Trigonal La3Mn5HfO14 from first principles

The starting structure is that of La3Ga5ZrO14 (P321), with Ga replaced by Mn, and Zr replaced by Hf.

VASP relaxed the atoms and the lattice in PBE+U, with PBE PAW potentials (O, Mn_pv, La, Hf_pv), a 520 eV cutoff, Gaussian smearing of 0.05 eV, U = 3.9 eV on Mn d and 3×3×4 k-points along the computed cell's own vectors. r2SCAN was run once at that geometry, with no U, from the same starting spins. The spins are collinear and spin–orbit coupling is left out, so no moment has an orbital part. An atom's moment is the part within a sphere round it, so the atoms' moments needn't add up to the cell's. In a test, such moments on V to Ni lay typically 0.2 to 0.4 μB from measured ordered moments. In a test, a search of spin orders like the one below ended with antiparallel spins for three in four known antiferromagnets, and with parallel ones for seven in eight ferromagnets.

Computing times, on virtual CPUs of a shared Intel Xeon server
Method | k-points | Work | Runs | Total CPU time
PBE+U (VASP) | 3×3×4 | 1 cell of 23 atoms, relaxed | 8 | 5.2 h
r2SCAN (VASP) | 3×3×4 | 1 cell of 23 atoms, fixed geometry | 1 | 74 min
A total includes any relaxation, mostly from another method's geometry, and further runs for band edges, spin states, other properties or references, whose cells and meshes can differ.

A machine-learned potential finds that the relaxed structure, once disturbed, distorts and gains about 63 meV per atom or more. In a metal, r2SCAN tends to overstate moments. The PBE+U formation energy is against the pure elements, each relaxed by the same method but with no U on Mn. It includes the fitted corrections of Wang et al. (2021) that the Materials Project uses: −0.687 eV for each O and −1.668 eV for each Mn. In a test on known compounds, such values lay typically 0.05 eV per atom from measured enthalpies, and over 0.18 in one case of ten. It doesn't show whether the crystal is stable against other compounds.

The crystal is trigonal (P321). Its 23-atom cell in fractional coordinates:
a, b, c = 8.327, 8.327, 5.409 Å; α, β, γ = 90°, 90°, 120°
O 0.1555 0.2276 0.2307
O 0.7724 0.9279 0.2307
O 0.2276 0.1555 0.7693
O 0.0721 0.8445 0.2307
O 0.9279 0.7724 0.7693
O 0.8445 0.0721 0.7693
O 0.3333 0.6667 0.1887
O 0.6667 0.3333 0.8113
O 0.4648 0.1516 0.2986
O 0.8484 0.3132 0.2986
O 0.1516 0.4648 0.7014
O 0.6868 0.5352 0.2986
O 0.3132 0.8484 0.7014
O 0.5352 0.6868 0.7014
Mn 0.3333 0.6667 0.5328
Mn 0.6667 0.3333 0.4672
Mn 0.2306 0 0.5
Mn 0 0.2306 0.5
Mn 0.7694 0.7694 0.5
La 0.5731 0 0
La 0 0.5731 0
La 0.4269 0.4269 0
Hf 0 0 0

Spin moments in μB, in the same order of atoms:
PBE+U: −0.02 −0.02 −0.02 −0.02 −0.02 −0.02 −0.03 −0.03 −0.08 −0.08 −0.08 −0.08 −0.08 −0.08 3.49 3.49 4.25 4.25 4.25 0.04 0.04 0.04 0.03
r2SCAN: 0.03 0.03 0.03 0.03 0.03 0.03 0.05 0.05 0.00 0.00 0.00 0.00 0.00 0.00 3.22 3.22 4.06 4.06 4.06 0.05 0.05 0.05 0.03

Property | Method and value
Net spin moment of the 23-atom cell | PBE+U gives 20.00 μB, r2SCAN gives 20.00 μB
Formation energy | PBE+U gives −2.764 eV/atom
Volume | PBE+U gives 14.12 Å³ per atom

In PBE+U the state given has parallel spins, and no gap or one of under 0.1 eV. Its spins started with sizes of 5 μB on Mn. The crystal was first relaxed from a start with parallel spins, and two other patterns of signs were then tried at that geometry. The first state is the one given. The nearest other had antiparallel spins that don't cancel, with a net moment of 14.00 μB for this cell, and lay 75 meV per atom of Mn above it. An order that wasn't tried may lie lower. The relaxation kept the symmetry of the atoms and their starting spins. Any distortions of under 0.02 Å were then averaged out.